Relaxed structures: Si

The amount of Al in Si was varied, by putting it in place of one Si atom in cells of 54, 32 and 16 atoms. In each cell the atoms and the lattice relaxed.

Si (Fd-3m), relaxed in PBE+D2 (Quantum ESPRESSO):
{"group": "Fd-3m", "origin": 2, "cell": {"a": 5.412}, "sites": [["Si", "8b", 0.125, 0.125, 0.625]]}

Si (Fd-3m), relaxed in MS2 (GPAW):
{"group": "Fd-3m", "origin": 2, "cell": {"a": 5.437}, "sites": [["Si", "8b", 0.125, 0.125, 0.625]]}

Al substituting for Si in Si (Fd-3m), 1.85% Al, spin-polarized, relaxed in r2SCAN (VASP):
{"group": "F-43m", "cell": {"a": 16.351}, "sites": [["Al", "4a", 0, 0, 0], ["Si", "4c", 0.25, 0.25, 0.25], ["Si", "16e", 0.0833, 0.0833, 0.5833], ["Si", "16e", 0.0854, 0.0854, 0.9146], ["Si", "16e", 0.1666, 0.1666, 0.3334], ["Si", "16e", 0.1667, 0.1667, 0.6667], ["Si", "24f", 0, 0, 0.3332], ["Si", "24g", 0.083, 0.25, 0.75], ["Si", "48h", 0.0005, 0.1669, 0.8331], ["Si", "48h", 0.0833, 0.0833, 0.2498]]}

Al substituting for Si in Si (Fd-3m), 1.85% Al, spin-polarized, relaxed in PBE (VASP):
{"group": "F-43m", "cell": {"a": 16.435}, "sites": [["Al", "4a", 0, 0, 0], ["Si", "4c", 0.25, 0.25, 0.25], ["Si", "16e", 0.0833, 0.0833, 0.5833], ["Si", "16e", 0.0853, 0.0853, 0.9147], ["Si", "16e", 0.1666, 0.1666, 0.3334], ["Si", "16e", 0.1667, 0.1667, 0.6667], ["Si", "24f", 0, 0, 0.3332], ["Si", "24g", 0.083, 0.25, 0.75], ["Si", "48h", 0.0006, 0.1669, 0.8331], ["Si", "48h", 0.0833, 0.0833, 0.2497]]}

Al substituting for Si in Si (Fd-3m), 3.12% Al, relaxed in r2SCAN (VASP):
{"group": "I-43m", "cell": {"a": 10.909}, "sites": [["Al", "2a", 0, 0, 0], ["Si", "6b", 0, 0, 0.5], ["Si", "8c", 0.1284, 0.1284, 0.8716], ["Si", "24g", 0.001, 0.251, 0.749], ["Si", "24g", 0.1241, 0.1241, 0.3747]]}

Al substituting for Si in Si (Fd-3m), 3.12% Al, relaxed in PBE (VASP):
{"group": "I-43m", "cell": {"a": 10.965}, "sites": [["Al", "2a", 0, 0, 0], ["Si", "6b", 0, 0, 0.5], ["Si", "8c", 0.1284, 0.1284, 0.8716], ["Si", "24g", 0.001, 0.251, 0.749], ["Si", "24g", 0.1241, 0.1241, 0.3746]]}

Al substituting for Si in Si (Fd-3m), 6.25% Al, relaxed in r2SCAN (VASP):
{"group": "F-43m", "cell": {"a": 10.942}, "sites": [["Al", "4a", 0, 0, 0], ["Si", "4b", 0, 0, 0.5], ["Si", "16e", 0.125, 0.125, 0.375], ["Si", "16e", 0.1273, 0.1273, 0.8727], ["Si", "24g", 0.0009, 0.25, 0.75]]}

Al substituting for Si in Si (Fd-3m), 6.25% Al, relaxed in PBE (VASP):
{"group": "F-43m", "cell": {"a": 10.998}, "sites": [["Al", "4a", 0, 0, 0], ["Si", "4b", 0, 0, 0.5], ["Si", "16e", 0.125, 0.125, 0.375], ["Si", "16e", 0.1272, 0.1272, 0.8728], ["Si", "24g", 0.001, 0.25, 0.75]]}

Al substituting for Si in Si (Fd-3m), 6.25% Al, relaxed in PBE+D2 (Quantum ESPRESSO):
{"group": "F-43m", "cell": {"a": 10.878}, "sites": [["Al", "4a", 0, 0, 0], ["Si", "4b", 0, 0, 0.5], ["Si", "16e", 0.125, 0.125, 0.375], ["Si", "16e", 0.1272, 0.1272, 0.8728], ["Si", "24g", 0.0008, 0.25, 0.75]]}

Al substituting for Si in Si (Fd-3m), 6.25% Al, relaxed in MS2 (GPAW):
{"group": "F-43m", "cell": {"a": 10.936}, "sites": [["Al", "4a", 0, 0, 0], ["Si", "4b", 0, 0, 0.5], ["Si", "16e", 0.125, 0.125, 0.375], ["Si", "16e", 0.1275, 0.1275, 0.8725], ["Si", "24g", 0.0007, 0.25, 0.75]]}
